Ag2PtCu2Al3 (Cmm2)

Ag2PtCu2Al3 was modelled from Ir2PtCu2Al3 (Cmm2; itself made from IrCuAl2 by substitution) by replacing Ir by Ag.

How was it computed?
PBEsol: plane-wave DFT, gave the structure

Computing times, on virtual CPUs of a shared AMD EPYC server
Method | k-points | One run
PBEsol | 8×8×6 | 70 s on 1 CPU
One run is the wall time to compute the 8-atom cell from scratch, at fixed geometry with those k-points, plus any analysis of its bands, orbitals and charges, which differs between methods.

A machine-learned potential finds that this structure, once disturbed, distorts and gains at least 9 meV per atom. The density of states is a broadened average over interpolated bands, and can be 20% or more from the value at the Fermi level itself.

What does the calculation predict?
Property | PBEsol
Formation energy (eV/atom) | −0.220
Volume per atom (Å³) | 14.48
Bulk modulus (GPa) | 135
Density of states at E_F (states/eV per atom) | 0.30
Shear modulus (GPa) | 35
Debye temperature from elasticity (K) | 274
Highest phonon at Γ (cm⁻¹) | 311

It has no band gap in PBEsol. r2SCAN in a DFT program has no result, as it relaxes the crystal to another structure. The hybrid HSE06 in a DFT program has no result, as it relaxes the crystal to another structure.

What is known of its stability?
At 0 K, PBEsol finds no imaginary vibration at the zone centre.

Where are the atoms?
Orthorhombic, Cmm2 (No. 35), with a = 5.737 Å, b = 7.190 Å, c = 5.617 Å
Al 4c (1/4, 1/4, 0.518), 2a (0, 0, 0.219)
Cu 4c (1/4, 1/4, 0.010)
Ag 2b (0, 1/2, 0.238), 2a (0, 0, 0.752)
Pt 2b (0, 1/2, 0.735)